Relaxed structures: Mg2HgZnS4

In Mg2HgZnS4, a fraction x of the Mg atoms was replaced by Cd. Every composition used one cell of 8 atoms with 2 of these sites, and the atoms and the lattice relaxed.

Mg2HgZnS4 (I-42m), relaxed in PBEsol (VASP):
{"group": "I-42m", "cell": {"a": 5.665, "c": 11.109}, "sites": [["Hg", "2a", 0, 0, 0], ["Mg", "4d", 0, 0.5, 0.25], ["S", "8i", 0.2328, 0.2328, 0.6252], ["Zn", "2b", 0, 0, 0.5]]}

Mg2HgZnS4 (I-42m), relaxed in SOGGA (VASP):
{"group": "I-42m", "cell": {"a": 5.647, "c": 11.079}, "sites": [["Hg", "2a", 0, 0, 0], ["Mg", "4d", 0, 0.5, 0.25], ["S", "8i", 0.233, 0.233, 0.6248], ["Zn", "2b", 0, 0, 0.5]]}

Mg2HgZnS4 (I-42m), relaxed in HSEsol (VASP):
{"group": "I-42m", "cell": {"a": 5.643, "c": 11.099}, "sites": [["Hg", "2a", 0, 0, 0], ["Mg", "4d", 0, 0.5, 0.25], ["S", "8i", 0.234, 0.234, 0.6255], ["Zn", "2b", 0, 0, 0.5]]}

MgCdHgZnS4 (I-4), relaxed in SOGGA (VASP):
{"group": "I-4", "cell": {"a": 5.666, "c": 11.263}, "sites": [["Cd", "2d", 0, 0.5, 0.75], ["Hg", "2a", 0, 0, 0], ["Mg", "2c", 0, 0.5, 0.25], ["S", "8g", 0.2272, 0.761, 0.3782], ["Zn", "2b", 0, 0, 0.5]]}

MgCdHgZnS4 (I-4), relaxed in r2SCAN (GPAW):
{"group": "I-4", "cell": {"a": 5.731, "c": 11.321}, "sites": [["Cd", "2d", 0, 0.5, 0.75], ["Hg", "2a", 0, 0, 0], ["Mg", "2c", 0, 0.5, 0.25], ["S", "8g", 0.2245, 0.7614, 0.3773], ["Zn", "2b", 0, 0, 0.5]]}

MgCdHgZnS4 (I-4), relaxed in HSEsol (VASP):
{"group": "I-4", "cell": {"a": 5.671, "c": 11.278}, "sites": [["Cd", "2d", 0, 0.5, 0.75], ["Hg", "2a", 0, 0, 0], ["Mg", "2c", 0, 0.5, 0.25], ["S", "8g", 0.2275, 0.7593, 0.3777], ["Zn", "2b", 0, 0, 0.5]]}

Cd2HgZnS4 (I-42m), relaxed in PBEsol (VASP):
{"group": "I-42m", "cell": {"a": 5.73, "c": 11.412}, "sites": [["Cd", "4d", 0, 0.5, 0.25], ["Hg", "2a", 0, 0, 0], ["S", "8i", 0.2332, 0.2332, 0.6192], ["Zn", "2b", 0, 0, 0.5]]}
